Relaxed structures: BaCaIr2N2

One point defect at a time was put into BaCaIr2N2: Ca-on-Ir antisite; Ir interstitial. The perfect cell has 24 atoms. Its lattice was held, and the atoms relaxed.

BaCaIr2N2 (P-4m2), relaxed in r2SCAN:
{"group": "P-4m2", "cell": {"a": 3.751, "c": 7.895}, "sites": [["Ba", "1a", 0, 0, 0], ["Ca", "1d", 0, 0, 0.5], ["Ir", "2f", 0.5, 0.5, 0.2841], ["N", "2g", 0, 0.5, 0.2826]]}

BaCaIr2N2 (P-4m2), relaxed in PBEsol:
{"group": "P-4m2", "cell": {"a": 3.735, "c": 7.757}, "sites": [["Ba", "1a", 0, 0, 0], ["Ca", "1d", 0, 0, 0.5], ["Ir", "2f", 0.5, 0.5, 0.2854], ["N", "2g", 0, 0.5, 0.2826]]}

A neutral Ca-on-Ir antisite in BaCaIr2N2 (P-4m2), 24-atom cell, relaxed in r2SCAN:
24
Lattice="0 7.5026 0 -7.5026 0 0 3.7513 3.7513 7.8954" pbc="T T T"
N -3.657 1.692 2.014
N -0.1 1.692 2.012
N -3.751 5.523 2.227
N -0.006 5.523 2.227
Ir -1.878 5.554 2.206
Ir -1.878 1.907 2.27
Ir -5.63 5.449 2.274
Ca -5.63 2.446 2.497
Ca -3.635 7.457 3.931
Ca -0.122 7.457 3.931
Ca -3.553 3.909 4.152
Ca -0.204 3.91 4.152
Ir 1.872 9.381 5.425
N 1.873 3.749 5.537
Ir 1.873 5.628 5.535
N 1.873 7.506 5.474
N -1.878 7.531 5.761
Ir -1.878 9.393 5.772
N -1.878 3.764 5.884
Ir -1.879 5.658 5.883
Ba 0.112 7.521 7.764
Ba 3.634 7.521 7.764
Ba 0.065 11.171 7.884
Ba 3.681 11.171 7.884

A neutral Ca-on-Ir antisite in BaCaIr2N2 (P-4m2), 24-atom cell, relaxed in PBEsol:
24
Lattice="0 7.4691 0 -7.4691 0 0 3.7346 3.7346 7.7566" pbc="T T T"
N -3.645 1.692 1.97
N -0.095 1.693 1.971
Ir -1.87 1.895 2.248
N -3.733 5.504 2.187
Ir -1.87 5.532 2.166
N -0.007 5.504 2.187
Ir -5.605 5.434 2.253
Ca -5.604 2.434 2.43
Ca -3.622 7.426 3.861
Ca -0.118 7.426 3.861
Ca -3.537 3.88 4.068
Ca -0.203 3.88 4.067
N 1.865 3.729 5.444
Ir 1.865 5.599 5.422
N 1.865 7.469 5.385
Ir 1.865 9.336 5.352
N -1.87 7.493 5.664
Ir -1.87 9.35 5.661
N -1.87 3.748 5.782
Ir -1.87 5.631 5.78
Ba 0.118 7.49 7.634
Ba 3.611 7.49 7.635
Ba 0.07 11.121 7.745
Ba 3.659 11.121 7.746

A neutral Ir interstitial in BaCaIr2N2 (P-4m2), 24-atom cell, relaxed in r2SCAN:
25
Lattice="0 7.5026 0 -7.5026 0 0 3.7513 3.7513 7.8954" pbc="T T T"
Ba -7.265 0.264 0.118
Ba -3.989 0.264 0.118
Ir -1.876 5.578 2.226
N -3.743 1.986 2.342
Ir -1.876 1.995 2.298
N -0.009 1.986 2.342
Ir -5.627 5.568 2.275
N -3.779 5.566 2.269
N 0.028 5.566 2.269
Ir -5.627 1.97 2.519
Ca -3.667 7.463 3.872
Ca -0.084 7.463 3.872
Ca -3.754 3.772 4.049
Ca 0.003 3.772 4.049
Ir 1.876 9.123 5.26
N 1.876 7.274 5.453
N -1.876 3.772 5.643
Ir -1.876 5.659 5.567
N -1.876 7.542 5.615
Ir -1.876 9.409 5.634
Ir 1.876 5.467 5.704
N 1.876 3.549 5.8
Ir 1.876 9.875 7.646
Ba -3.718 7.546 7.851
Ba -0.033 7.546 7.851

A neutral Ir interstitial in BaCaIr2N2 (P-4m2), 24-atom cell, relaxed in PBEsol:
25
Lattice="0 7.4691 0 -7.4691 0 0 3.7346 3.7346 7.7566" pbc="T T T"
Ba -7.221 0.266 0.11
Ba -3.983 0.266 0.11
Ir -5.602 5.535 2.239
N -3.759 5.53 2.238
Ir -1.867 5.535 2.227
N 0.025 5.53 2.238
N -3.73 1.985 2.289
Ir -1.867 1.995 2.265
N -0.005 1.985 2.289
Ir -5.602 1.97 2.462
Ca -3.655 7.43 3.796
Ca -0.079 7.43 3.796
Ca -3.746 3.754 3.985
Ca 0.012 3.754 3.985
Ir 1.867 9.09 5.159
N 1.867 7.248 5.36
N -1.867 3.754 5.536
Ir -1.867 5.632 5.455
N -1.867 7.502 5.507
Ir -1.867 9.363 5.509
Ir 1.867 5.443 5.611
N 1.867 3.529 5.721
Ir 1.867 9.84 7.534
Ba -3.702 7.516 7.707
Ba -0.033 7.516 7.707
